Relaxed structures: Mn2IrPd

One point defect at a time was put into Mn2IrPd: Mn vacancy; Pd vacancy. The perfect cell has 32 atoms. Its lattice was held, and the atoms relaxed.

A neutral Mn vacancy in Mn2IrPd (C2/m), 32-atom cell, spin-polarized, relaxed in PBEsol:
31
Lattice="0.8475 -5.5221 -4.5342 0.8475 5.5221 -4.5342 7.7408 0 4.4661" pbc="T T T"
Ir 1.698 0 -9.053
Pd 1.286 -1.361 -6.784
Pd 5.524 0 -6.834
Pd 1.286 1.361 -6.784
Mn 3.234 -2.701 -5.639
Mn 3.234 2.701 -5.639
Ir 5.163 -1.359 -4.557
Ir 5.163 1.359 -4.557
Ir 0.847 -2.745 -4.529
Ir 0.847 2.745 -4.529
Mn 2.761 -4.123 -3.483
Mn 2.77 -1.351 -3.505
Mn 7.073 0 -3.48
Mn 2.77 1.351 -3.505
Mn 2.761 4.123 -3.483
Pd 4.709 -2.776 -2.297
Pd 4.713 0 -2.305
Pd 4.709 2.776 -2.297
Pd 0.437 -1.396 -2.247
Pd 0.437 1.396 -2.247
Mn 6.671 -4.152 -1.151
Mn 6.669 -1.383 -1.153
Mn 6.669 1.383 -1.153
Mn 6.671 4.152 -1.151
Mn 2.383 0 -1.117
Ir 4.284 -1.381 -0.035
Ir 8.548 0 -0.03
Ir 4.284 1.381 -0.035
Mn 6.201 -2.774 1.036
Mn 6.218 0 1.045
Mn 6.201 2.774 1.036

A neutral Pd vacancy in Mn2IrPd (C2/m), 32-atom cell, spin-polarized, relaxed in PBEsol:
{"group": "C2/m", "cell": {"a": 9.225, "b": 11.044, "c": 8.937, "beta": 109.4}, "sites": [["Ir", "2a", 0, 0, 0], ["Ir", "2b", 0, 0.5, 0], ["Ir", "4g", 0, 0.2496, 0], ["Ir", "8j", 0.2475, 0.1232, 0.5013], ["Mn", "4i", 0.2441, 0, 0.7426], ["Mn", "4i", 0.2457, 0, 0.2547], ["Mn", "8j", 0.001, 0.1217, 0.2525], ["Mn", "8j", 0.004, 0.3741, 0.247], ["Mn", "8j", 0.2468, 0.2495, 0.254], ["Pd", "2d", 0, 0.5, 0.5], ["Pd", "4h", 0, 0.2465, 0.5], ["Pd", "8j", 0.2499, 0.1249, 0.9995]]}
